Relaxed structures: V2O3

In V2O3 at 15 GPa, every V atom was replaced by Sc, Ga or In. Each began in the structure of V2O3, and the atoms and the lattice relaxed at 15 GPa within its symmetry.

Sc2O3 (R-3c), at 15 GPa, relaxed in PBEsol (VASP):
{"group": "R-3c", "cell": {"a": 5.231, "c": 13.642}, "sites": [["O", "18e", 0, 0.2972, 0.75], ["Sc", "12c", 0, 0, 0.1422]]}

In2O3 (R-3c), at 15 GPa, relaxed in PBEsol (VASP) (doubtful):
{"group": "R-3c", "cell": {"a": 5.427, "c": 13.898}, "sites": [["In", "12c", 0, 0, 0.1398], ["O", "18e", 0, 0.2939, 0.25]]}
